Computed properties of Al2B2N3P (R3m)

The starting structure is that of BN (F-43m), with 1/2 of the B replaced by Al and 1/4 of the N replaced by P in one ordered arrangement.

Method
We optimised the atoms and lattice with plane-wave PBE+D3(BJ) in Quantum ESPRESSO, keeping the symmetry.

Computing times, on virtual CPUs of a shared server
Method | k-points | One run
PBE+D3(BJ) (Quantum ESPRESSO) | 14×14×14 | 75 s on 8 CPUs
One run is the wall time to compute the 8-atom cell from scratch, at fixed geometry with those k-points, plus any analysis of its bands, orbitals and charges, which differs between methods.

A machine-learned potential finds that this structure, once disturbed, distorts and gains at least 56 meV per atom. The density of states is a broadened average over interpolated bands, and can be 20% or more from the value at the Fermi level itself. The formation energy's elemental references include orthorhombic P.

Structure
The crystal is trigonal (R3m). Its primitive cell in extended XYZ format, in Å:
8
Lattice="1.3633 2.3614 0 -1.3633 2.3614 0 0 -1.5742 11.9763" pbc="T T T"
B 0 0 0.541
B 0 1.574 5.257
N 0 1.574 0.041
N 0 3.148 4.779
N 0 0 2.086
Al 0 0 10.074
Al 0 3.148 2.866
P 0 1.574 7.291

Properties
Formation energy (eV/atom): PBE+D3(BJ) gives −0.616
Volume per atom (Å³): PBE+D3(BJ) gives 9.64
Density of states at E_F (states/eV per atom): PBE+D3(BJ) gives 0.06

It has no band gap in PBE+D3(BJ), and the states at the Fermi level are mainly P p.